Relaxed structures from a DFT study of Pd on Zn's site in ZnO (P63mc)

They can include metastable forms and reference structures, such as a clean host or a free molecule. Learned potentials proposed many of the starting structures, and made any amorphous part.

A periodic cell (O70PdZn69, charge +2), relaxed in r2SCAN:
140
Lattice="9.7064 5.604 -5.2116 3.2355 11.208 5.2116 11.3242 -2.802 5.2116" pbc="T T T"
O 9.789 7.517 -3.486
O 8.106 4.681 -3.253
O 11.319 4.628 -3.191
Zn 8.128 6.563 -2.704
Zn 9.687 3.71 -2.583
Zn 6.478 3.751 -2.609
Zn 11.339 6.505 -2.637
O 11.301 6.54 -0.675
O 8.117 6.556 -0.73
O 9.696 9.322 -0.675
O 6.446 3.744 -0.635
O 9.694 3.745 -0.615
O 12.95 3.74 -0.597
O 16.207 3.746 -0.633
O 14.528 6.535 -0.621
O 12.923 9.331 -0.623
O 11.306 12.118 -0.624
Zn 3.27 1.832 0.016
Zn 6.472 1.878 -0.001
Zn 9.683 1.881 0.005
Zn 12.953 1.876 0.021
Zn 4.813 4.65 0.01
Zn 8.067 4.702 -0.036
Zn 11.317 4.678 0.001
Zn 14.577 4.672 0.007
Zn 17.791 4.711 -0.011
Zn 6.486 7.44 -0.034
Zn 9.701 7.47 0.008
Zn 12.909 7.47 0.011
Zn 16.115 7.492 0.024
Zn 11.306 10.248 0.013
Zn 8.091 10.268 0.002
Zn 14.537 10.253 0.026
Zn 12.928 13.014 0.022
O 8.052 4.689 1.942
O 6.461 7.439 1.944
O 4.839 -0.936 1.982
O 3.228 1.86 1.975
O 6.446 1.878 1.976
O 9.659 1.906 1.985
O 12.945 1.884 2.009
O 16.179 1.87 1.973
O 1.603 4.67 1.97
O 4.825 4.655 1.979
O 11.312 4.679 1.978
O 14.573 4.676 1.983
O 17.811 4.683 1.959
O 9.693 7.467 1.971
O 12.926 7.48 1.987
O 16.157 7.488 2.001
O 19.375 7.489 2.018
O 8.085 10.261 1.979
O 11.32 10.26 1.988
O 14.547 10.267 2.008
O 17.771 10.269 2.016
O 9.717 13.087 1.981
O 12.945 13.054 1.999
O 16.16 13.057 2.018
Zn 4.847 0.933 2.613
Zn 14.572 0.939 2.607
Zn 8.056 0.956 2.617
Zn 11.289 1.056 2.588
Zn 3.215 3.729 2.612
Zn 6.455 3.746 2.608
Zn 16.193 3.737 2.603
Zn 9.664 3.786 2.596
Zn 12.944 3.766 2.602
Zn 4.85 6.52 2.611
Zn 8.074 6.536 2.611
Zn 11.314 6.542 2.615
Zn 14.544 6.54 2.614
Zn 17.762 6.537 2.628
Zn 21.011 6.566 2.575
Zn 6.485 9.288 2.599
Zn 9.702 9.332 2.616
Zn 12.935 9.338 2.648
Zn 19.406 9.359 2.638
Zn 8.117 12.131 2.603
Zn 11.318 12.13 2.615
Zn 17.793 12.141 2.633
Zn 16.189 14.926 2.641
Zn 16.157 9.343 2.665
Zn 14.549 12.122 2.665
O 9.751 -1.833 4.603
O 14.484 0.892 4.594
O 8.028 0.958 4.592
O 11.137 1.137 4.622
O 6.453 3.743 4.589
O 12.927 3.75 4.583
O 16.171 3.714 4.577
O 9.66 3.808 4.577
O 4.847 6.514 4.591
O 8.085 6.537 4.585
O 14.553 6.532 4.591
O 17.796 6.526 4.598
O 11.324 6.55 4.593
O 3.222 9.282 4.594
O 6.509 9.263 4.58
O 9.717 9.335 4.593
O 19.423 9.347 4.612
O 12.97 9.357 4.648
O 4.943 11.884 4.632
O 8.095 12.121 4.583
O 11.316 12.141 4.59
O 17.804 12.146 4.612
O 21.055 12.166 4.578
O 16.167 9.343 4.661
O 14.558 12.129 4.662
Pd 11.549 -0.803 4.899
Zn 12.919 1.912 5.221
Zn 11.308 4.68 5.208
Zn 14.568 4.665 5.211
Zn 16.176 7.445 5.219
Zn 9.696 7.466 5.213
Zn 12.944 7.467 5.219
Zn 8.088 10.254 5.21
Zn 11.32 10.28 5.219
Zn 17.809 10.277 5.233
Zn 21.043 10.291 5.217
Zn 19.426 13.084 5.21
Zn 22.677 13.063 5.201
Zn 9.52 2.002 5.282
Zn 8.038 4.696 5.253
Zn 6.464 7.413 5.255
Zn 4.876 10.048 5.285
Zn 14.573 10.28 5.32
O 14.553 4.646 7.188
O 11.313 4.665 7.191
O 16.177 7.418 7.199
O 9.695 7.47 7.197
O 12.949 7.47 7.211
O 11.323 10.288 7.21
O 17.809 10.267 7.221
O 14.606 10.302 7.415
Zn 12.933 3.733 7.821
Zn 11.315 6.532 7.802
Zn 14.555 6.499 7.829
Zn 9.694 9.342 7.802
Zn 12.912 9.327 7.797
Zn 16.263 9.253 7.807

A periodic cell (O70PdZn69, charge -1, atomic moments summing to 0.9 μB), relaxed in r2SCAN:
140
Lattice="9.7064 5.604 -5.2116 3.2355 11.208 5.2116 11.3242 -2.802 5.2116" pbc="T T T"
O 11.344 4.639 -3.209
O 8.101 4.665 -3.239
O 9.747 7.495 -3.204
Zn 11.339 6.539 -2.669
Zn 8.133 6.565 -2.705
Zn 6.486 3.743 -2.607
Zn 9.708 3.739 -2.603
O 8.09 6.538 -0.684
O 11.327 6.522 -0.658
O 9.693 9.348 -0.658
O 6.494 3.741 -0.631
O 9.719 3.736 -0.631
O 12.947 3.731 -0.616
O 16.17 3.747 -0.63
O 14.543 6.53 -0.634
O 12.93 9.335 -0.643
O 11.307 12.134 -0.633
Zn 9.706 7.47 -0.072
Zn 3.258 1.878 -0.008
Zn 6.497 1.874 -0.005
Zn 9.723 1.868 -0.023
Zn 12.951 1.866 0.009
Zn 4.884 4.687 -0.004
Zn 8.112 4.691 -0.02
Zn 11.332 4.673 0.003
Zn 14.568 4.666 0.004
Zn 17.836 4.672 -0.013
Zn 6.501 7.481 -0.021
Zn 12.922 7.465 -0.029
Zn 16.143 7.474 -0.009
Zn 8.094 10.279 0.002
Zn 11.305 10.261 -0.03
Zn 14.543 10.266 -0.025
Zn 12.926 13.047 -0.01
O 9.695 1.883 1.943
O 9.713 7.478 1.932
O 4.872 -0.945 1.97
O 3.277 1.864 1.979
O 6.487 1.874 1.974
O 12.947 1.873 1.98
O 16.192 1.879 1.979
O 1.633 4.71 1.981
O 4.858 4.675 1.978
O 8.092 4.681 1.958
O 11.321 4.671 1.982
O 14.562 4.676 1.981
O 17.795 4.686 1.973
O 6.481 7.47 1.957
O 12.939 7.477 1.956
O 16.175 7.483 1.972
O 19.395 7.505 2.003
O 8.085 10.273 1.981
O 11.32 10.276 1.955
O 14.557 10.278 1.958
O 17.793 10.298 1.988
O 9.707 13.08 1.979
O 12.946 13.073 1.972
O 16.193 13.069 1.988
Zn 21.039 6.55 2.543
Zn 4.884 0.922 2.599
Zn 8.108 0.928 2.591
Zn 14.574 0.942 2.598
Zn 11.307 0.951 2.61
Zn 3.23 3.734 2.58
Zn 6.484 3.743 2.591
Zn 9.698 3.734 2.611
Zn 12.944 3.742 2.612
Zn 16.188 3.748 2.604
Zn 4.863 6.549 2.59
Zn 8.108 6.55 2.581
Zn 11.319 6.549 2.593
Zn 14.553 6.55 2.594
Zn 17.795 6.541 2.61
Zn 6.464 9.334 2.609
Zn 9.71 9.334 2.593
Zn 12.936 9.345 2.577
Zn 16.175 9.351 2.591
Zn 19.418 9.372 2.62
Zn 8.092 12.143 2.612
Zn 11.324 12.138 2.593
Zn 14.564 12.143 2.592
Zn 17.82 12.162 2.635
Zn 16.208 14.938 2.623
O 11.211 1.311 4.532
O 5.115 11.858 4.531
O 9.629 -1.911 4.551
O 8.043 0.944 4.57
O 14.605 0.961 4.57
O 6.465 3.742 4.577
O 9.667 3.808 4.578
O 12.967 3.778 4.586
O 16.193 3.753 4.581
O 4.854 6.532 4.576
O 8.102 6.546 4.56
O 11.328 6.548 4.568
O 17.8 6.549 4.581
O 14.567 6.557 4.566
O 3.22 9.298 4.571
O 6.514 9.27 4.577
O 9.716 9.34 4.567
O 12.951 9.347 4.554
O 19.409 9.346 4.593
O 16.185 9.356 4.569
O 8.135 12.143 4.587
O 11.343 12.141 4.566
O 14.577 12.144 4.569
O 21.035 12.134 4.58
O 17.815 12.155 4.601
Pd 11.873 -0.612 4.967
Zn 12.964 1.887 5.207
Zn 8.06 4.703 5.227
Zn 11.32 4.667 5.198
Zn 14.579 4.692 5.206
Zn 6.485 7.431 5.227
Zn 9.711 7.476 5.205
Zn 12.944 7.481 5.196
Zn 16.185 7.487 5.189
Zn 8.084 10.272 5.197
Zn 11.332 10.272 5.196
Zn 14.559 10.276 5.192
Zn 17.796 10.284 5.219
Zn 21.026 10.287 5.212
Zn 19.445 13.096 5.214
Zn 22.67 13.112 5.198
Zn 9.574 1.956 5.253
Zn 4.864 10.116 5.251
O 11.321 4.695 7.182
O 14.57 4.684 7.186
O 9.715 7.481 7.182
O 12.953 7.49 7.163
O 16.182 7.455 7.155
O 11.343 10.278 7.163
O 14.584 10.29 7.169
O 17.8 10.278 7.19
Zn 12.944 3.772 7.812
Zn 11.343 6.569 7.82
Zn 14.561 6.56 7.804
Zn 9.74 9.347 7.823
Zn 16.183 9.317 7.82
Zn 12.973 9.36 7.856

A periodic cell (O70PdZn69, charge +1, atomic moments summing to 2.8 μB), relaxed in r2SCAN:
140
Lattice="9.7064 5.604 -5.2116 3.2355 11.208 5.2116 11.3242 -2.802 5.2116" pbc="T T T"
O 8.094 4.672 -3.239
O 11.321 4.674 -3.236
O 9.706 7.469 -3.171
Zn 6.469 3.73 -2.611
Zn 9.71 3.729 -2.595
Zn 8.053 6.518 -2.576
Zn 11.359 6.519 -2.578
O 1.7 0.888 -0.657
O 6.472 3.737 -0.637
O 9.708 3.743 -0.624
O 12.937 3.737 -0.63
O 16.165 3.735 -0.642
O 8.092 6.54 -0.618
O 11.33 6.543 -0.618
O 14.561 6.543 -0.636
O 9.714 9.343 -0.618
O 12.947 9.343 -0.629
O 11.33 12.14 -0.637
Zn 3.293 1.88 0.011
Zn 6.483 1.872 -0.007
Zn 9.704 1.874 -0.007
Zn 12.949 1.872 -0.002
Zn 4.862 4.674 -0.007
Zn 8.086 4.667 0.008
Zn 11.327 4.671 0.01
Zn 14.548 4.678 -0.01
Zn 17.738 4.689 0.008
Zn 6.467 7.471 0.008
Zn 9.712 7.475 0.014
Zn 12.954 7.482 0.009
Zn 16.172 7.481 -0.005
Zn 8.091 10.275 0.01
Zn 11.339 10.28 0.009
Zn 14.564 10.277 0.005
Zn 12.947 13.067 -0.006
O 4.842 -0.933 1.97
O 3.23 1.87 1.974
O 6.465 1.87 1.97
O 9.695 1.873 1.974
O 12.949 1.874 1.979
O 16.182 1.87 1.967
O 1.617 4.662 1.972
O 4.849 4.667 1.968
O 8.082 4.669 1.978
O 11.322 4.671 1.983
O 14.563 4.674 1.967
O 17.799 4.673 1.973
O 6.466 7.467 1.978
O 9.704 7.471 1.984
O 12.944 7.475 1.982
O 16.182 7.474 1.975
O 19.415 7.465 1.976
O 8.088 10.272 1.982
O 11.327 10.275 1.982
O 14.56 10.275 1.984
O 17.79 10.269 1.976
O 9.711 13.077 1.966
O 12.945 13.079 1.974
O 16.172 13.073 1.976
Zn 11.319 0.959 2.549
Zn 4.856 0.931 2.599
Zn 8.077 0.937 2.594
Zn 14.569 0.939 2.6
Zn 3.242 3.739 2.612
Zn 6.465 3.737 2.602
Zn 9.699 3.743 2.6
Zn 12.947 3.748 2.6
Zn 16.171 3.736 2.601
Zn 4.85 6.532 2.601
Zn 8.084 6.536 2.605
Zn 11.327 6.542 2.607
Zn 14.563 6.54 2.6
Zn 17.79 6.543 2.617
Zn 21.033 6.574 2.634
Zn 6.473 9.33 2.6
Zn 9.711 9.34 2.607
Zn 12.944 9.342 2.611
Zn 16.175 9.341 2.615
Zn 19.405 9.343 2.606
Zn 8.101 12.14 2.599
Zn 11.327 12.144 2.6
Zn 14.559 12.14 2.616
Zn 17.788 12.136 2.6
Zn 16.178 14.933 2.607
O 9.616 -1.921 4.549
O 8.094 0.935 4.578
O 14.556 0.931 4.581
O 11.326 1.03 4.551
O 6.47 3.738 4.579
O 9.703 3.746 4.578
O 12.945 3.75 4.577
O 16.179 3.735 4.575
O 4.854 6.536 4.578
O 8.089 6.538 4.581
O 11.326 6.541 4.583
O 14.565 6.54 4.577
O 17.802 6.535 4.588
O 3.239 9.343 4.577
O 6.478 9.331 4.578
O 9.71 9.34 4.583
O 12.947 9.344 4.594
O 16.178 9.342 4.598
O 19.412 9.335 4.581
O 8.102 12.137 4.576
O 11.328 12.146 4.577
O 14.561 12.142 4.599
O 17.793 12.141 4.58
O 21.023 12.131 4.569
Pd 11.316 -0.938 5.173
Zn 9.669 1.908 5.224
Zn 12.981 1.911 5.22
Zn 8.079 4.677 5.21
Zn 11.321 4.677 5.205
Zn 14.569 4.678 5.205
Zn 6.472 7.46 5.21
Zn 9.704 7.471 5.205
Zn 12.947 7.469 5.197
Zn 16.182 7.467 5.205
Zn 4.869 10.22 5.224
Zn 8.093 10.267 5.205
Zn 11.324 10.28 5.197
Zn 14.562 10.275 5.218
Zn 17.802 10.278 5.21
Zn 21.033 10.259 5.2
Zn 22.636 13.016 5.22
Zn 19.409 13.074 5.2
O 11.319 4.659 7.182
O 14.558 4.664 7.182
O 9.699 7.468 7.185
O 12.939 7.459 7.181
O 16.175 7.461 7.186
O 11.311 10.279 7.182
O 14.556 10.272 7.223
O 17.803 10.278 7.191
Zn 12.94 3.738 7.81
Zn 11.313 6.527 7.797
Zn 14.556 6.527 7.804
Zn 9.692 9.335 7.798
Zn 12.913 9.323 7.758
Zn 16.196 9.323 7.763

A periodic cell (O36PdZn35, charge +2), relaxed in r2SCAN:
72
Lattice="9.7064 0 0 4.8532 8.406 0 0 0 10.4233" pbc="T T T"
Zn 8.043 4.708 0.013
Zn 11.329 4.665 0.008
Pd 9.404 1.745 0.192
O 3.267 1.909 1.947
O 6.55 1.898 1.911
O 12.995 7.576 1.909
O 4.868 4.687 1.957
O 8.097 4.723 1.974
O 11.377 4.764 1.966
O 6.483 7.523 1.95
O 9.722 7.516 1.96
O 9.855 2.067 2.107
Zn 1.714 0.946 2.635
Zn 4.896 0.984 2.565
Zn 8.137 0.993 2.643
Zn 3.244 3.772 2.614
Zn 6.484 3.771 2.6
Zn 4.869 6.557 2.565
Zn 8.097 6.593 2.614
Zn 11.365 6.63 2.583
Zn 9.751 3.956 2.679
O 4.866 0.967 4.54
O 4.877 6.551 4.535
O 1.638 0.956 4.583
O 8.123 0.974 4.581
O 3.238 3.758 4.586
O 6.498 3.765 4.57
O 9.719 3.806 4.62
O 8.098 6.566 4.584
O 11.337 6.567 4.553
Zn 3.26 1.893 5.216
Zn 6.471 1.902 5.176
Zn 9.75 1.932 5.191
Zn 4.869 4.69 5.189
Zn 11.353 4.718 5.243
Zn 6.475 7.487 5.205
Zn 9.723 7.504 5.186
Zn 12.97 7.478 5.151
Zn 8.09 4.711 5.251
O 12.925 7.425 7.121
O 3.196 1.856 7.196
O 6.431 1.87 7.152
O 9.687 1.874 7.165
O 11.283 4.643 7.223
O 4.84 4.655 7.166
O 8.093 4.66 7.233
O 6.453 7.476 7.184
O 9.694 7.478 7.163
Zn 8.055 0.904 7.6
Zn 1.574 0.933 7.804
Zn 4.822 0.93 7.788
Zn 3.224 3.733 7.802
Zn 6.449 3.733 7.792
Zn 4.836 6.52 7.775
Zn 8.079 6.549 7.789
Zn 11.297 6.529 7.771
Zn 9.684 3.701 7.863
O 7.989 0.822 9.561
O 1.485 0.929 9.803
O 4.794 0.944 9.776
O 3.211 3.722 9.781
O 6.479 3.717 9.775
O 4.844 6.504 9.762
O 8.079 6.55 9.773
O 11.28 6.513 9.759
O 9.676 3.683 9.894
Zn 3.167 1.869 10.408
Zn 6.43 1.855 10.359
Zn 4.845 4.632 10.408
Zn 6.447 7.434 10.403
Zn 12.916 7.382 10.363
Zn 9.691 7.481 10.414

A periodic cell (O70PdZn69, charge -1, atomic moments summing to 0.9 μB), relaxed in r2SCAN:
140
Lattice="9.7064 5.604 -5.2116 3.2355 11.208 5.2116 11.3242 -2.802 5.2116" pbc="T T T"
O 11.32 4.696 -3.252
O 8.07 4.662 -3.23
O 9.576 7.554 -2.867
Zn 6.458 3.727 -2.612
Zn 9.704 3.76 -2.622
Zn 7.984 6.513 -2.579
Zn 11.307 6.578 -2.599
O 6.472 3.729 -0.631
O 9.707 3.735 -0.638
O 12.926 3.738 -0.643
O 16.152 3.749 -0.64
O 8.045 6.513 -0.582
O 11.327 6.533 -0.618
O 14.554 6.54 -0.634
O 12.934 9.346 -0.639
O 9.703 9.391 -0.571
O 11.325 12.157 -0.632
Zn 9.682 7.484 -0.072
Zn 3.224 1.87 -0.002
Zn 6.485 1.863 -0.003
Zn 9.723 1.87 0.001
Zn 12.941 1.873 0
Zn 4.86 4.672 -0.008
Zn 8.089 4.653 0.013
Zn 11.318 4.673 0.003
Zn 14.544 4.671 -0.014
Zn 17.822 4.658 -0.018
Zn 6.449 7.478 0.009
Zn 12.935 7.478 -0.019
Zn 16.18 7.464 -0.021
Zn 8.064 10.296 0.007
Zn 11.336 10.297 0.009
Zn 14.556 10.27 -0.026
Zn 12.945 13.086 -0.017
O 9.698 7.476 1.938
O 4.855 -0.941 1.965
O 3.265 1.865 1.995
O 6.491 1.862 1.977
O 9.726 1.852 1.971
O 12.934 1.852 1.968
O 16.17 1.869 1.971
O 1.619 4.7 1.99
O 4.854 4.669 1.973
O 8.094 4.655 1.99
O 11.311 4.662 1.979
O 14.521 4.66 1.964
O 17.734 4.675 1.967
O 6.467 7.469 1.983
O 12.925 7.472 1.958
O 16.161 7.472 1.961
O 19.385 7.512 1.965
O 8.07 10.28 1.983
O 11.321 10.286 1.984
O 14.547 10.283 1.955
O 17.78 10.299 1.958
O 9.697 13.068 1.974
O 12.934 13.094 1.963
O 16.168 13.092 1.96
Zn 4.874 0.922 2.598
Zn 8.111 0.917 2.6
Zn 11.332 0.877 2.641
Zn 14.553 0.921 2.596
Zn 3.224 3.738 2.587
Zn 6.468 3.728 2.597
Zn 9.707 3.709 2.617
Zn 12.918 3.711 2.614
Zn 16.136 3.735 2.598
Zn 4.848 6.539 2.593
Zn 8.094 6.537 2.581
Zn 11.3 6.539 2.583
Zn 14.54 6.529 2.571
Zn 17.795 6.537 2.575
Zn 21.009 6.648 2.649
Zn 6.453 9.343 2.606
Zn 9.696 9.335 2.58
Zn 12.933 9.336 2.581
Zn 16.169 9.344 2.562
Zn 19.406 9.374 2.578
Zn 8.066 12.149 2.613
Zn 11.321 12.155 2.602
Zn 14.551 12.157 2.576
Zn 17.79 12.17 2.584
Zn 16.166 14.962 2.592
O 5.11 11.995 4.292
O 9.617 -1.916 4.534
O 14.544 6.527 4.544
O 16.18 9.342 4.543
O 14.566 12.154 4.549
O 8.082 0.935 4.575
O 11.343 0.942 4.573
O 14.579 0.938 4.571
O 6.469 3.735 4.576
O 9.706 3.712 4.589
O 12.942 3.725 4.588
O 16.165 3.738 4.578
O 4.851 6.533 4.573
O 8.096 6.528 4.564
O 11.319 6.53 4.562
O 17.803 6.531 4.555
O 3.241 9.336 4.562
O 6.483 9.31 4.579
O 9.706 9.336 4.562
O 12.933 9.331 4.55
O 19.418 9.346 4.552
O 8.113 12.145 4.588
O 11.341 12.145 4.577
O 21.026 12.137 4.583
O 17.796 12.171 4.555
Zn 16.168 7.457 5.136
Zn 14.547 10.282 5.144
Zn 17.805 10.297 5.143
Zn 9.739 1.807 5.199
Zn 12.933 1.832 5.213
Zn 8.098 4.661 5.189
Zn 11.321 4.66 5.199
Zn 14.549 4.67 5.205
Zn 6.478 7.455 5.197
Zn 9.709 7.471 5.198
Zn 12.938 7.469 5.193
Zn 4.858 10.28 5.177
Zn 8.085 10.274 5.194
Zn 11.326 10.272 5.194
Zn 21.026 10.282 5.209
Zn 19.422 13.097 5.202
Zn 22.664 13.113 5.201
Pd 11.81 -1.12 5.572
O 16.177 7.424 7.098
O 14.55 10.267 7.106
O 17.827 10.296 7.105
O 11.325 4.695 7.178
O 14.562 4.676 7.18
O 9.71 7.48 7.173
O 12.947 7.472 7.157
O 11.328 10.272 7.159
Zn 16.182 9.329 7.618
Zn 12.94 3.766 7.813
Zn 11.335 6.565 7.821
Zn 14.561 6.554 7.797
Zn 9.72 9.347 7.812
Zn 12.966 9.349 7.837

A periodic cell (O36PdZn35, charge +2), relaxed in HSE06:
72
Lattice="9.7064 0 0 4.8532 8.406 0 0 0 10.4233" pbc="T T T"
Zn 3.29 1.805 0.021
Zn 6.476 1.908 0.029
Zn 11.326 4.756 0.032
Zn 12.996 7.433 0.034
Zn 9.707 7.468 0.006
Zn 7.911 4.75 0.079
Zn 6.441 7.278 0.073
O 9.798 1.942 1.66
O 3.25 1.849 1.976
O 6.511 1.869 1.979
O 4.822 4.644 1.959
O 8.048 4.683 2.025
O 11.324 4.698 1.983
O 6.454 7.439 2.022
O 9.715 7.476 1.975
O 12.969 7.503 1.983
Zn 1.672 0.889 2.594
Zn 4.884 0.927 2.619
Zn 8.117 0.949 2.582
Zn 3.215 3.72 2.62
Zn 6.43 3.736 2.636
Zn 9.695 3.822 2.595
Zn 4.836 6.491 2.634
Zn 8.11 6.558 2.641
Zn 11.336 6.573 2.624
O 1.598 0.948 4.563
O 4.879 0.941 4.588
O 8.164 0.976 4.558
O 3.221 3.725 4.586
O 6.458 3.734 4.597
O 9.71 3.721 4.564
O 4.847 6.52 4.595
O 8.106 6.551 4.599
O 11.343 6.559 4.592
Zn 3.253 1.862 5.195
Zn 6.499 1.871 5.199
Zn 4.837 4.656 5.224
Zn 8.074 4.679 5.182
Zn 11.333 4.69 5.196
Zn 6.466 7.457 5.179
Zn 9.72 7.481 5.223
Zn 12.963 7.492 5.196
Zn 9.747 1.899 5.29
O 3.249 1.839 7.189
O 6.508 1.86 7.195
O 4.818 4.638 7.202
O 8.051 4.677 7.165
O 11.317 4.692 7.191
O 6.456 7.429 7.16
O 9.71 7.47 7.2
O 12.964 7.495 7.19
O 9.778 1.915 7.4
Zn 8.101 0.931 7.75
Zn 1.704 0.838 7.769
Zn 4.883 0.927 7.797
Zn 3.202 3.709 7.8
Zn 6.448 3.737 7.801
Zn 9.675 3.866 7.777
Zn 4.848 6.501 7.801
Zn 8.088 6.538 7.8
Zn 11.34 6.564 7.796
O 1.648 0.7 9.835
O 4.913 0.936 9.793
O 8.264 1.005 9.834
O 3.107 3.653 9.793
O 6.417 3.728 9.787
O 4.824 6.458 9.786
O 8.098 6.548 9.784
O 11.363 6.589 9.792
O 9.543 3.904 9.855
Pd 9.91 1.997 10.122
Zn 4.755 4.59 10.411

A periodic cell (O36PdZn35, charge +1, net moment 3 μB), relaxed in HSE06:
72
Lattice="9.7064 0 0 4.8532 8.406 0 0 0 10.4233" pbc="T T T"
Zn 3.282 1.891 0.004
Zn 6.424 1.89 0.004
Zn 8.054 4.702 0.003
Zn 11.366 4.699 0.004
Zn 6.482 7.425 0.003
Zn 12.936 7.42 0.003
O 3.231 1.867 1.967
O 6.472 1.867 1.967
O 9.704 1.865 2.018
O 4.853 4.669 1.956
O 8.09 4.666 1.966
O 11.322 4.665 1.967
O 6.469 7.473 1.966
O 9.706 7.47 1.963
O 12.942 7.472 1.967
Zn 1.654 0.91 2.632
Zn 4.851 0.927 2.6
Zn 8.047 0.909 2.633
Zn 3.241 3.738 2.6
Zn 6.464 3.738 2.601
Zn 9.705 3.776 2.632
Zn 4.852 6.53 2.601
Zn 8.091 6.538 2.6
Zn 11.318 6.537 2.6
O 1.618 0.936 4.592
O 4.855 0.935 4.57
O 8.092 0.936 4.592
O 3.24 3.739 4.57
O 6.473 3.739 4.571
O 9.709 3.735 4.592
O 4.857 6.538 4.571
O 8.092 6.54 4.57
O 11.326 6.539 4.57
Zn 3.248 1.877 5.196
Zn 6.464 1.877 5.196
Zn 9.709 1.869 5.21
Zn 4.857 4.673 5.2
Zn 8.082 4.677 5.197
Zn 11.338 4.676 5.196
Zn 6.474 7.463 5.197
Zn 9.709 7.474 5.196
Zn 12.945 7.461 5.196
O 3.239 1.872 7.176
O 6.463 1.871 7.176
O 9.703 1.865 7.21
O 4.853 4.669 7.179
O 8.082 4.671 7.177
O 11.33 4.67 7.176
O 6.47 7.465 7.177
O 9.705 7.471 7.175
O 12.941 7.462 7.176
Zn 1.635 0.922 7.742
Zn 8.066 0.92 7.739
Zn 9.706 3.754 7.742
Zn 4.85 0.928 7.792
Zn 3.239 3.737 7.798
Zn 6.465 3.737 7.797
Zn 4.852 6.532 7.797
Zn 8.091 6.538 7.793
Zn 11.318 6.537 7.792
O 1.679 0.905 9.76
O 4.853 0.931 9.777
O 8.022 0.896 9.759
O 3.237 3.737 9.783
O 6.478 3.736 9.782
O 9.711 3.803 9.759
O 4.856 6.545 9.782
O 8.097 6.542 9.776
O 11.32 6.539 9.777
Pd 9.7 1.863 10.387
Zn 4.858 4.674 10.407
Zn 9.708 7.474 10.415

A periodic cell (O36PdZn35, net moment 2 μB), relaxed in HSE06:
72
Lattice="9.7064 0 0 4.8532 8.406 0 0 0 10.4233" pbc="T T T"
Zn 6.514 1.873 0.004
Zn 8.105 4.644 0.007
Zn 11.349 4.674 0
Pd 9.884 1.777 0.106
O 3.19 1.875 1.95
O 6.435 1.885 1.979
O 4.836 4.681 1.974
O 8.055 4.701 1.981
O 11.304 4.689 1.977
O 6.442 7.511 1.953
O 9.691 7.484 1.97
O 12.922 7.489 1.976
O 9.617 1.933 2.219
Zn 4.818 0.946 2.586
Zn 1.581 0.957 2.639
Zn 3.214 3.747 2.588
Zn 6.453 3.748 2.614
Zn 4.834 6.55 2.589
Zn 8.062 6.57 2.588
Zn 11.307 6.554 2.609
Zn 8.009 0.928 2.656
Zn 9.674 3.824 2.66
O 1.62 0.939 4.606
O 4.853 0.942 4.562
O 8.062 0.93 4.627
O 6.466 3.746 4.59
O 3.229 3.753 4.564
O 9.702 3.778 4.629
O 4.842 6.542 4.565
O 8.089 6.548 4.563
O 11.321 6.549 4.585
Zn 3.249 1.889 5.181
Zn 6.454 1.881 5.227
Zn 9.688 1.891 5.174
Zn 4.846 4.679 5.206
Zn 8.074 4.692 5.229
Zn 11.332 4.688 5.226
Zn 6.465 7.461 5.18
Zn 9.702 7.484 5.204
Zn 12.94 7.471 5.225
O 3.28 1.88 7.147
O 6.48 7.421 7.146
O 6.486 1.864 7.199
O 9.724 1.861 7.159
O 4.859 4.663 7.184
O 8.098 4.657 7.2
O 11.335 4.667 7.201
O 9.713 7.468 7.183
O 12.952 7.464 7.2
Zn 1.653 0.908 7.678
Zn 4.866 0.928 7.817
Zn 8.117 0.936 7.805
Zn 3.244 3.727 7.813
Zn 6.475 3.732 7.818
Zn 9.717 3.712 7.812
Zn 4.863 6.528 7.813
Zn 8.099 6.528 7.816
Zn 11.328 6.536 7.817
O 1.834 0.803 9.605
O 4.914 0.924 9.793
O 8.094 0.909 9.784
O 3.252 3.726 9.794
O 6.483 3.733 9.796
O 9.73 3.761 9.79
O 4.872 6.529 9.794
O 8.134 6.499 9.79
O 11.346 6.532 9.795
Zn 3.29 1.85 10.388
Zn 4.867 4.661 10.42
Zn 6.515 7.428 10.392
Zn 9.726 7.466 10.414
Zn 12.959 7.458 10.422

A periodic cell (O36PdZn35, charge -1, net moment 1 μB), relaxed in HSE06:
72
Lattice="9.7064 0 0 4.8532 8.406 0 0 0 10.4233" pbc="T T T"
Zn 3.281 1.84 0
Zn 7.987 4.703 0.043
Zn 11.325 4.725 0.001
Zn 6.449 7.367 0.043
O 3.255 1.855 1.979
O 6.47 1.865 1.969
O 4.833 4.657 1.978
O 8.057 4.674 2.01
O 11.325 4.692 1.98
O 6.46 7.44 2.01
O 9.7 7.467 1.963
O 12.941 7.471 1.97
O 9.723 1.876 2.113
Zn 1.609 0.93 2.567
Zn 4.869 0.923 2.594
Zn 8.118 0.95 2.557
Zn 3.209 3.719 2.595
Zn 6.448 3.719 2.608
Zn 9.7 3.728 2.566
Zn 4.828 6.524 2.608
Zn 8.097 6.54 2.617
Zn 11.324 6.555 2.594
O 1.64 0.915 4.573
O 4.859 0.925 4.574
O 8.076 0.927 4.566
O 3.226 3.73 4.573
O 6.451 3.732 4.582
O 9.701 3.765 4.573
O 4.839 6.522 4.582
O 8.094 6.541 4.586
O 11.32 6.548 4.574
Zn 9.714 1.873 5.124
Zn 3.239 1.858 5.193
Zn 6.478 1.86 5.202
Zn 4.837 4.661 5.217
Zn 8.077 4.667 5.189
Zn 11.318 4.679 5.193
Zn 6.463 7.463 5.189
Zn 9.706 7.472 5.222
Zn 12.939 7.483 5.202
O 9.717 1.874 7.107
O 3.243 1.857 7.166
O 6.467 1.865 7.17
O 4.827 4.654 7.189
O 8.049 4.67 7.155
O 11.32 4.681 7.166
O 6.452 7.436 7.155
O 9.695 7.464 7.196
O 12.939 7.469 7.171
Zn 1.612 0.907 7.782
Zn 4.857 0.932 7.827
Zn 8.111 0.946 7.812
Zn 3.202 3.715 7.807
Zn 6.455 3.725 7.812
Zn 9.682 3.743 7.782
Zn 4.837 6.528 7.812
Zn 8.069 6.526 7.831
Zn 11.325 6.54 7.828
O 1.886 0.672 9.713
O 8.094 0.938 9.738
O 9.616 4.104 9.712
O 4.91 0.942 9.794
O 3.21 3.721 9.785
O 6.428 3.736 9.789
O 4.832 6.501 9.789
O 8.089 6.539 9.794
O 11.359 6.584 9.795
Pd 10.215 2.164 10.071
Zn 6.554 1.859 10.404
Zn 4.812 4.647 10.422
Zn 9.705 7.471 10.392
Zn 12.976 7.55 10.405
